Relaxed structures: Cu2ZnGeS4

In Cu2ZnGeS4, one Zn atom in 5 was replaced by C, Nb or Re. All runs used one cell of 40 atoms, in which the atoms and the lattice relaxed.

Cu2ZnGeS4 (I-42m), relaxed in HISS:
{"group": "I-42m", "cell": {"a": 5.277, "c": 10.707}, "sites": [["Cu", "4d", 0, 0.5, 0.25], ["Ge", "2b", 0, 0, 0.5], ["S", "8i", 0.2393, 0.2393, 0.6234], ["Zn", "2a", 0, 0, 0]]}

C substituting for Zn in Cu2ZnGeS4 (I-42m), 1 in 5, relaxed in r2SCAN:
{"group": "I-4", "cell": {"a": 11.859, "c": 10.35}, "sites": [["C", "2a", 0, 0, 0], ["Cu", "2c", 0, 0.5, 0.25], ["Cu", "2d", 0, 0.5, 0.75], ["Cu", "8g", 0.0934, 0.8067, 0.7648], ["Cu", "8g", 0.095, 0.8082, 0.2358], ["Ge", "2b", 0, 0, 0.5], ["Ge", "8g", 0.1049, 0.3026, 0.0022], ["S", "8g", 0.0429, 0.126, 0.1039], ["S", "8g", 0.0454, 0.6487, 0.8771], ["S", "8g", 0.0491, 0.1457, 0.6263], ["S", "8g", 0.0498, 0.6558, 0.3628], ["S", "8g", 0.2421, 0.748, 0.637], ["Zn", "8g", 0.1022, 0.298, 0.4948]]}

C substituting for Zn in Cu2ZnGeS4 (I-42m), 1 in 5, relaxed in PBEsol:
{"group": "I-4", "cell": {"a": 11.796, "c": 10.248}, "sites": [["C", "2a", 0, 0, 0], ["Cu", "2c", 0, 0.5, 0.25], ["Cu", "2d", 0, 0.5, 0.75], ["Cu", "8g", 0.0934, 0.8063, 0.7655], ["Cu", "8g", 0.0953, 0.8085, 0.2354], ["Ge", "2b", 0, 0, 0.5], ["Ge", "8g", 0.1055, 0.3023, 0.0024], ["S", "8g", 0.0427, 0.1253, 0.1047], ["S", "8g", 0.0464, 0.6482, 0.8759], ["S", "8g", 0.049, 0.6564, 0.3604], ["S", "8g", 0.0492, 0.1469, 0.6284], ["S", "8g", 0.2425, 0.7497, 0.6395], ["Zn", "8g", 0.1018, 0.298, 0.4945]]}

C substituting for Zn in Cu2ZnGeS4 (I-42m), 1 in 5, relaxed in r2SCAN+D3(BJ)-ATM:
{"group": "I-4", "cell": {"a": 11.808, "c": 10.307}, "sites": [["C", "2a", 0, 0, 0], ["Cu", "2c", 0, 0.5, 0.25], ["Cu", "2d", 0, 0.5, 0.75], ["Cu", "8g", 0.0939, 0.8067, 0.7647], ["Cu", "8g", 0.0946, 0.8082, 0.2357], ["Ge", "2b", 0, 0, 0.5], ["Ge", "8g", 0.105, 0.3024, 0.0023], ["S", "8g", 0.0432, 0.1265, 0.1037], ["S", "8g", 0.0454, 0.6487, 0.877], ["S", "8g", 0.0491, 0.1458, 0.6267], ["S", "8g", 0.05, 0.6558, 0.3627], ["S", "8g", 0.2423, 0.7483, 0.637], ["Zn", "8g", 0.102, 0.2981, 0.4949]]}

C substituting for Zn in Cu2ZnGeS4 (I-42m), 1 in 5, relaxed in HSE06:
{"group": "I-4", "cell": {"a": 11.867, "c": 10.538}, "sites": [["C", "2a", 0, 0, 0], ["Cu", "2c", 0, 0.5, 0.25], ["Cu", "2d", 0, 0.5, 0.75], ["Cu", "8g", 0.0921, 0.8061, 0.7636], ["Cu", "8g", 0.0963, 0.8095, 0.2373], ["Ge", "2b", 0, 0, 0.5], ["Ge", "8g", 0.1044, 0.3006, 0.0005], ["S", "8g", 0.0424, 0.1241, 0.1013], ["S", "8g", 0.0442, 0.649, 0.8793], ["S", "8g", 0.0485, 0.145, 0.6231], ["S", "8g", 0.0547, 0.6542, 0.3656], ["S", "8g", 0.2421, 0.7474, 0.6342], ["Zn", "8g", 0.1005, 0.2989, 0.4936]]}

C substituting for Zn in Cu2ZnGeS4 (I-42m), 1 in 5, relaxed in HISS:
{"group": "I-4", "cell": {"a": 11.78, "c": 10.532}, "sites": [["C", "2a", 0, 0, 0], ["Cu", "2c", 0, 0.5, 0.25], ["Cu", "2d", 0, 0.5, 0.75], ["Cu", "8g", 0.0927, 0.806, 0.7627], ["Cu", "8g", 0.0959, 0.8096, 0.238], ["Ge", "2b", 0, 0, 0.5], ["Ge", "8g", 0.1042, 0.3001, 0.9998], ["S", "8g", 0.0429, 0.1246, 0.0996], ["S", "8g", 0.0438, 0.6493, 0.88], ["S", "8g", 0.0482, 0.1448, 0.6221], ["S", "8g", 0.0561, 0.6536, 0.3677], ["S", "8g", 0.2427, 0.7472, 0.6325], ["Zn", "8g", 0.0998, 0.2994, 0.4938]]}

Nb substituting for Zn in Cu2ZnGeS4 (I-42m), 1 in 5, relaxed in r2SCAN:
{"group": "I-4", "cell": {"a": 11.93, "c": 10.594}, "sites": [["Cu", "2c", 0, 0.5, 0.25], ["Cu", "2d", 0, 0.5, 0.75], ["Cu", "8g", 0.097, 0.7987, 0.7513], ["Cu", "8g", 0.1024, 0.8002, 0.2511], ["Ge", "2b", 0, 0, 0.5], ["Ge", "8g", 0.1011, 0.3049, 0.0009], ["Nb", "2a", 0, 0, 0], ["S", "8g", 0.0475, 0.6498, 0.8733], ["S", "8g", 0.0488, 0.146, 0.6252], ["S", "8g", 0.0489, 0.6505, 0.3704], ["S", "8g", 0.0494, 0.1502, 0.1314], ["S", "8g", 0.2463, 0.2531, 0.8696], ["Zn", "8g", 0.1026, 0.2989, 0.4981]]}

Nb substituting for Zn in Cu2ZnGeS4 (I-42m), 1 in 5, relaxed in PBEsol:
{"group": "I-4", "cell": {"a": 11.881, "c": 10.484}, "sites": [["Cu", "2c", 0, 0.5, 0.25], ["Cu", "2d", 0, 0.5, 0.75], ["Cu", "8g", 0.0969, 0.7983, 0.7511], ["Cu", "8g", 0.1021, 0.8006, 0.2509], ["Ge", "2b", 0, 0, 0.5], ["Ge", "8g", 0.1013, 0.305, 0.0013], ["Nb", "2a", 0, 0, 0], ["S", "8g", 0.0473, 0.6512, 0.3682], ["S", "8g", 0.0485, 0.6493, 0.8718], ["S", "8g", 0.0492, 0.1473, 0.627], ["S", "8g", 0.0493, 0.1488, 0.1331], ["S", "8g", 0.2474, 0.7474, 0.6324], ["Zn", "8g", 0.1028, 0.2988, 0.4981]]}

Nb substituting for Zn in Cu2ZnGeS4 (I-42m), 1 in 5, relaxed in r2SCAN+D3(BJ)-ATM:
{"group": "I-4", "cell": {"a": 11.882, "c": 10.545}, "sites": [["Cu", "2c", 0, 0.5, 0.25], ["Cu", "2d", 0, 0.5, 0.75], ["Cu", "8g", 0.0971, 0.7987, 0.7514], ["Cu", "8g", 0.1024, 0.8002, 0.2507], ["Ge", "2b", 0, 0, 0.5], ["Ge", "8g", 0.1011, 0.3049, 0.0011], ["Nb", "2a", 0, 0, 0], ["S", "8g", 0.0474, 0.6498, 0.8734], ["S", "8g", 0.0489, 0.1461, 0.6254], ["S", "8g", 0.049, 0.6506, 0.3703], ["S", "8g", 0.0496, 0.1509, 0.1316], ["S", "8g", 0.2462, 0.2533, 0.8697], ["Zn", "8g", 0.1026, 0.2988, 0.4982]]}

Re substituting for Zn in Cu2ZnGeS4 (I-42m), 1 in 5, spin-polarized, relaxed in r2SCAN:
{"group": "I-4", "cell": {"a": 11.837, "c": 10.63}, "sites": [["Cu", "2c", 0, 0.5, 0.25], ["Cu", "2d", 0, 0.5, 0.75], ["Cu", "8g", 0.0989, 0.7991, 0.7509], ["Cu", "8g", 0.0994, 0.8018, 0.2488], ["Ge", "2b", 0, 0, 0.5], ["Ge", "8g", 0.1004, 0.3005, 0.0018], ["Re", "2a", 0, 0, 0], ["S", "8g", 0.0464, 0.6505, 0.8739], ["S", "8g", 0.0485, 0.1463, 0.625], ["S", "8g", 0.0491, 0.1438, 0.1295], ["S", "8g", 0.0529, 0.6502, 0.37], ["S", "8g", 0.2458, 0.252, 0.8708], ["Zn", "8g", 0.1008, 0.3001, 0.4978]]}

Re substituting for Zn in Cu2ZnGeS4 (I-42m), 1 in 5, spin-polarized, relaxed in PBEsol:
{"group": "I-4", "cell": {"a": 11.804, "c": 10.509}, "sites": [["Cu", "2c", 0, 0.5, 0.25], ["Cu", "2d", 0, 0.5, 0.75], ["Cu", "8g", 0.0985, 0.7991, 0.751], ["Cu", "8g", 0.0994, 0.8018, 0.249], ["Ge", "2b", 0, 0, 0.5], ["Ge", "8g", 0.1008, 0.3012, 0.0021], ["Re", "2a", 0, 0, 0], ["S", "8g", 0.0476, 0.65, 0.872], ["S", "8g", 0.0485, 0.1423, 0.1308], ["S", "8g", 0.0489, 0.1474, 0.627], ["S", "8g", 0.0505, 0.651, 0.3678], ["S", "8g", 0.2472, 0.2517, 0.8682], ["Zn", "8g", 0.1014, 0.2999, 0.498]]}

Re substituting for Zn in Cu2ZnGeS4 (I-42m), 1 in 5, spin-polarized, relaxed in r2SCAN+D3(BJ)-ATM:
{"group": "I-4", "cell": {"a": 11.789, "c": 10.586}, "sites": [["Cu", "2c", 0, 0.5, 0.25], ["Cu", "2d", 0, 0.5, 0.75], ["Cu", "8g", 0.0991, 0.7989, 0.7506], ["Cu", "8g", 0.0993, 0.8019, 0.2488], ["Ge", "2b", 0, 0, 0.5], ["Ge", "8g", 0.1003, 0.3004, 0.002], ["Re", "2a", 0, 0, 0], ["S", "8g", 0.0465, 0.6505, 0.8739], ["S", "8g", 0.0485, 0.1465, 0.6252], ["S", "8g", 0.0493, 0.1441, 0.1299], ["S", "8g", 0.0529, 0.6502, 0.3699], ["S", "8g", 0.2457, 0.2518, 0.8709], ["Zn", "8g", 0.1008, 0.3001, 0.4978]]}
